Relaxed structures: Cd2HgZnTe4

One point defect at a time was put into Cd2HgZnTe4: Hg-on-Cd antisite (site 1 of 2); Te-on-Hg antisite. The perfect cell has 40 atoms. Its lattice was held, and the atoms relaxed.

Cd2HgZnTe4 (I-4), relaxed in PBE (VASP):
{"group": "I-4", "cell": {"a": 6.518, "c": 13.016}, "sites": [["Cd", "2b", 0, 0, 0.5], ["Cd", "2c", 0, 0.5, 0.25], ["Hg", "2d", 0, 0.5, 0.75], ["Te", "8g", 0.2372, 0.2389, 0.1194], ["Zn", "2a", 0, 0, 0]]}

Cd2HgZnTe4 (I-4), relaxed in PBE+D3(BJ) (CP2K):
{"group": "I-4", "cell": {"a": 6.438, "c": 12.86}, "sites": [["Cd", "2b", 0, 0, 0.5], ["Cd", "2c", 0, 0.5, 0.25], ["Hg", "2d", 0, 0.5, 0.75], ["Te", "8g", 0.2369, 0.2395, 0.1193], ["Zn", "2a", 0, 0, 0]]}

A neutral Hg-on-Cd antisite (site 1 of 2) in Cd2HgZnTe4 (I-4), 40-atom cell, relaxed in PBE (VASP):
{"group": "I-4", "cell": {"a": 14.576, "c": 13.016}, "sites": [["Cd", "2c", 0, 0.5, 0.25], ["Cd", "8g", 0.1, 0.7998, 0.7503], ["Cd", "8g", 0.1002, 0.2999, 0.9999], ["Hg", "2a", 0, 0, 0], ["Hg", "2b", 0, 0, 0.5], ["Hg", "8g", 0.0998, 0.3003, 0.4998], ["Te", "8g", 0.043, 0.1524, 0.369], ["Te", "8g", 0.0482, 0.6426, 0.6306], ["Te", "8g", 0.0516, 0.6574, 0.1306], ["Te", "8g", 0.0573, 0.1481, 0.8694], ["Te", "8g", 0.2426, 0.7521, 0.3696], ["Zn", "2d", 0, 0.5, 0.75], ["Zn", "8g", 0.1001, 0.8, 0.25]]}

A neutral Hg-on-Cd antisite (site 1 of 2) in Cd2HgZnTe4 (I-4), 40-atom cell, relaxed in PBE+D3(BJ) (CP2K):
{"group": "I-4", "cell": {"a": 14.395, "c": 12.86}, "sites": [["Cd", "2c", 0, 0.5, 0.25], ["Cd", "8g", 0.1001, 0.7996, 0.7504], ["Cd", "8g", 0.1004, 0.2998, 0], ["Hg", "2a", 0, 0, 0], ["Hg", "2b", 0, 0, 0.5], ["Hg", "8g", 0.0999, 0.3006, 0.5], ["Te", "8g", 0.0433, 0.1524, 0.3687], ["Te", "8g", 0.0485, 0.6426, 0.6308], ["Te", "8g", 0.0511, 0.6575, 0.1307], ["Te", "8g", 0.0573, 0.1484, 0.8693], ["Te", "8g", 0.2424, 0.752, 0.3694], ["Zn", "2d", 0, 0.5, 0.75], ["Zn", "8g", 0.0997, 0.8002, 0.2499]]}

A neutral Te-on-Hg antisite in Cd2HgZnTe4 (I-4), 40-atom cell, relaxed in PBE (VASP):
40
Lattice="-3.2592 -9.7776 6.5079 9.7776 -3.2592 6.5079 -9.7776 3.2592 6.5079" pbc="T T T"
Hg 0.008 -3.261 3.258
Cd -3.313 0.067 3.361
Te 1.762 -4.781 4.923
Te -1.717 -1.665 4.954
Te 4.825 -1.729 4.983
Cd 0.06 -6.536 6.395
Zn 3.234 -3.231 6.54
Zn -3.374 -3.138 6.458
Cd -6.55 0.037 6.549
Cd -0.114 0.021 6.62
Te -1.576 -4.652 7.829
Te -4.939 -8.322 7.901
Te 1.624 -8.178 8.132
Te 4.805 -4.73 8.118
Te -4.873 -1.698 8.101
Te 1.657 -1.705 8.09
Te -8.252 1.753 8.087
Te -2.675 -7.013 9.183
Cd 0.005 -9.81 9.816
Hg 3.246 -6.477 9.757
Cd 0.006 -3.272 9.818
Hg -3.244 -0.024 9.767
Cd -6.425 -3.33 9.902
Te -8.094 -8.009 11.544
Te 4.951 -8.05 11.45
Te -4.92 -5.072 11.479
Te -11.518 -4.978 11.465
Te 1.539 -4.957 11.51
Te -1.617 -1.646 11.468
Te -1.448 -8.186 11.665
Zn -0.036 -0.085 12.937
Cd 3.158 -9.658 12.984
Cd -3.425 -3.292 13.035
Zn 0.009 -6.443 13.133
Zn -6.556 -6.347 13.06
Te -5.042 -8.003 14.615
Te -1.61 -4.922 14.61
Te 1.553 -8.015 14.657
Hg -0.014 -9.797 16.276
Cd -3.266 -6.529 16.287
